Relaxed structures: AgSn2As3

In AgSn2As3, one As atom in 18 (site 1 of 3) was replaced by C, S or Ge. All runs used one cell of 36 atoms, in which the atoms and the lattice relaxed.

AgSn2As3 (Cc), relaxed in r2SCAN:
{"group": "Cc", "cell": {"a": 7.377, "b": 12.908, "c": 7.398, "beta": 108.91}, "sites": [["Ag", "4a", 0.4991, 0.4168, 0.4983], ["As", "4a", 0.102, 0.0816, 0.362], ["As", "4a", 0.1112, 0.2489, 0.8705], ["As", "4a", 0.126, 0.4197, 0.3672], ["Sn", "4a", 0.4727, 0.0821, 0.4867], ["Sn", "4a", 0.4947, 0.2493, 0.9881]]}

C substituting for As (site 1 of 3) in AgSn2As3 (Cc), 1 in 18, relaxed in r2SCAN:
36
Lattice="1.308 -6.3779 6.8819 1.2941 6.3822 6.8884 -9.7113 0.0141 6.8058" pbc="T T T"
As 0.015 1.03 2.516
Ag -1.147 -1.08 3.351
As -1.229 -0.978 5.884
As -4.815 1.04 5.926
As -1.181 3.18 5.942
Sn -2.359 -3.158 6.764
Sn -6.185 -1.056 6.798
Ag -2.385 1.099 6.824
As 1.411 -0.974 9.342
As 1.28 3.179 9.342
As -2.391 -3.142 9.422
As -2.476 1.016 9.366
As -2.291 5.337 9.396
As -5.987 -0.993 9.463
As -6.124 3.194 9.493
Sn -3.707 -5.328 10.152
Sn -7.222 -3.202 10.195
Sn 0.16 -3.171 10.173
Sn -0.027 1.058 10.217
Sn -3.581 3.195 10.259
Ag -3.56 -1.072 10.39
Sn -7.371 1.053 10.5
C -7.445 1.037 12.694
As -7.304 5.239 12.766
As -7.316 -3.123 12.856
As -3.735 -0.937 12.919
As 0.201 1.038 12.86
As -3.648 3.092 12.926
Sn -8.442 -0.76 13.473
Ag -5.368 1.092 13.479
Sn -8.273 2.908 13.478
Sn -1.233 -1.056 13.635
Ag -8.352 -5.364 13.657
Sn -4.78 -3.188 13.686
As -4.812 1.089 16.045
Ag -5.882 -0.951 17.115

C substituting for As (site 1 of 3) in AgSn2As3 (Cc), 1 in 18, relaxed in PBEsol:
36
Lattice="1.2904 -6.3352 6.8502 1.2747 6.3326 6.8506 -9.6734 0.0122 6.7904" pbc="T T T"
As -0.003 0.98 2.49
Ag -1.14 -1.096 3.358
As -1.256 -0.942 5.857
As -4.771 1.037 5.908
As -1.194 3.148 5.917
Sn -2.37 -3.135 6.74
Sn -6.163 -1.043 6.779
Ag -2.383 1.11 6.81
As 1.423 -0.978 9.305
As -2.501 0.963 9.316
As 1.253 3.162 9.294
As -2.403 -3.112 9.394
As -5.939 -0.993 9.439
As -2.261 5.282 9.359
As -6.121 3.182 9.458
Sn -3.702 -5.309 10.107
Sn 0.148 -3.163 10.121
Sn -7.194 -3.195 10.152
Sn -0.046 1.036 10.166
Sn -3.581 3.158 10.216
Ag -3.555 -1.087 10.375
Sn -7.349 1.034 10.459
C -7.421 1.029 12.647
As -7.303 5.235 12.698
As -7.311 -3.122 12.807
As 0.203 1.033 12.806
As -3.765 -0.886 12.869
As -3.675 3.038 12.879
Sn -8.425 -0.759 13.426
Ag -5.386 1.107 13.41
Sn -8.253 2.896 13.423
Ag -8.334 -5.313 13.616
Sn -4.779 -3.162 13.626
Sn -1.256 -1.042 13.572
As -4.82 1.043 15.934
Ag -5.868 -0.954 17.045

S substituting for As (site 1 of 3) in AgSn2As3 (Cc), 1 in 18, relaxed in r2SCAN:
36
Lattice="1.2574 -6.4658 7.0405 1.2803 6.4341 7.0074 -9.7826 -0.0354 7.0022" pbc="T T T"
As -0.119 1.015 2.582
Ag -1.212 -1.119 3.519
As -4.826 1.014 6.048
As -1.332 -1.076 6.064
As -1.277 3.196 6.106
Sn -2.443 -3.267 6.949
Sn -6.239 -1.074 6.925
Sn 1.103 -1.141 6.96
Ag -2.405 1.065 7.011
Sn 1.262 3.274 6.971
As -2.493 -3.249 9.621
As -6.028 -1.087 9.603
As 1.332 -1.072 9.618
As -2.534 1.008 9.555
As -6.144 3.218 9.6
As 1.212 3.185 9.637
As -2.353 5.382 9.575
Sn -3.808 -5.425 10.42
Sn -7.309 -3.267 10.441
Sn -7.444 1.033 10.37
Sn -0.108 1.014 10.449
Sn -3.608 3.204 10.44
Sn 0.044 -3.247 10.464
Ag -3.597 -1.111 10.541
S -7.474 0.995 13.022
As -7.391 5.385 13.037
As -7.344 -3.311 13.117
As -3.767 -1.056 13.079
As 0.123 0.997 13.117
As -3.715 3.155 13.111
Sn -4.808 -3.268 13.957
Sn -1.324 -1.082 13.955
Ag -4.985 1.057 13.951
Ag -8.51 -5.403 14.078
As -4.956 1 16.515
Ag -6.012 -1.104 17.535

S substituting for As (site 1 of 3) in AgSn2As3 (Cc), 1 in 18, relaxed in PBEsol:
36
Lattice="1.2433 -6.4121 6.9988 1.2551 6.3931 6.9792 -9.7385 -0.0196 6.9867" pbc="T T T"
As -0.147 0.968 2.565
Ag -1.21 -1.135 3.52
As -1.362 -1.014 6.027
As -4.776 1.025 6.03
As -1.298 3.175 6.074
Sn -2.445 -3.227 6.912
Sn 1.08 -1.125 6.919
Sn -6.21 -1.046 6.9
Sn 1.238 3.266 6.934
Ag -2.401 1.092 7.005
As -2.557 0.968 9.511
As -2.329 5.347 9.545
As -2.501 -3.195 9.578
As -5.969 -1.073 9.571
As 1.354 -1.057 9.57
As -6.137 3.218 9.569
As 1.177 3.181 9.594
Sn -7.419 1.023 10.329
Sn -3.795 -5.382 10.365
Sn -7.276 -3.241 10.39
Sn 0.036 -3.215 10.397
Sn -0.122 1.002 10.4
Sn -3.605 3.182 10.398
Ag -3.588 -1.114 10.534
As -3.791 -0.969 13.032
S -7.438 1.011 12.978
As -7.393 5.414 12.986
As -7.328 -3.28 13.061
As 0.133 1.017 13.065
As -3.739 3.125 13.064
Sn -4.795 -3.214 13.89
Sn -1.338 -1.043 13.89
Ag -5.054 1.093 13.892
Ag -8.477 -5.322 14.043
As -4.97 0.973 16.423
Ag -5.988 -1.095 17.481

Ge substituting for As (site 1 of 3) in AgSn2As3 (Cc), 1 in 18, relaxed in r2SCAN:
36
Lattice="1.2822 -6.4596 6.9765 1.2889 6.4632 6.9787 -9.7938 -0.0039 6.9344" pbc="T T T"
As -0.088 1.041 2.524
Ag -1.216 -1.053 3.478
As -1.297 -1.038 6.025
As -4.849 1.048 6.039
As -1.258 3.221 6.075
Sn -6.289 -1.054 6.834
Sn -2.431 -3.215 6.861
Sn 1.165 -0.992 6.866
Ag -2.403 1.085 6.947
Ag 1.242 -5.372 6.959
As -2.488 -3.224 9.542
As 1.312 -1.065 9.536
As -6.073 -1.048 9.482
As -2.525 1.032 9.492
As -6.189 3.235 9.515
As -2.364 5.413 9.518
As 1.199 3.267 9.553
Sn -7.339 -3.224 10.343
Sn -0.071 1.063 10.349
Sn -3.643 3.227 10.335
Sn -3.781 -5.407 10.355
Sn 0.06 -3.245 10.377
Ag -3.642 -1.091 10.415
Sn -7.448 1.049 10.399
As -7.407 -3.246 13.024
As -3.738 -1.034 12.961
Ge -7.112 1.033 13.032
As 0.102 1.051 13.014
As -3.688 3.228 13.016
As -7.455 5.422 12.986
Sn -4.856 -3.227 13.822
Sn -1.293 -1.068 13.831
Sn -8.478 3.162 13.794
Ag -4.757 1.091 13.954
As -4.941 1.03 16.483
Ag -6.047 -1.098 17.414

Ge substituting for As (site 1 of 3) in AgSn2As3 (Cc), 1 in 18, relaxed in PBEsol:
36
Lattice="1.2483 -6.4007 6.9554 1.2543 6.3953 6.9493 -9.7844 -0.0078 6.9556" pbc="T T T"
As -0.113 0.986 2.495
Ag -1.23 -1.06 3.486
As -1.33 -0.989 5.998
As -4.829 1.044 6.051
As -1.281 3.171 6.058
Sn -6.296 -1.036 6.842
Sn 1.13 -0.971 6.843
Ag 1.21 -5.307 6.945
Sn -2.449 -3.173 6.853
Ag -2.426 1.092 6.948
As -2.53 -3.187 9.527
As 1.291 -1.072 9.509
As -6.063 -1.048 9.489
As -2.572 0.976 9.456
As -6.218 3.209 9.514
As 1.14 3.244 9.515
As -2.369 5.346 9.504
Sn -3.816 -5.37 10.347
Sn -7.359 -3.204 10.344
Sn 0.013 -3.236 10.346
Sn -0.118 1.037 10.321
Sn -3.675 3.178 10.313
Ag -3.672 -1.103 10.41
Sn -7.468 1.024 10.408
As -3.793 -0.998 12.92
As -7.445 -3.231 13.015
Ge -7.092 1.019 13.037
As 0.074 1.039 12.984
As -3.733 3.182 12.987
As -7.498 5.391 12.957
Sn -4.899 -3.192 13.806
Sn -1.348 -1.06 13.798
Sn -8.502 3.125 13.788
Ag -4.76 1.091 13.957
As -5.014 0.97 16.443
Ag -6.101 -1.115 17.402
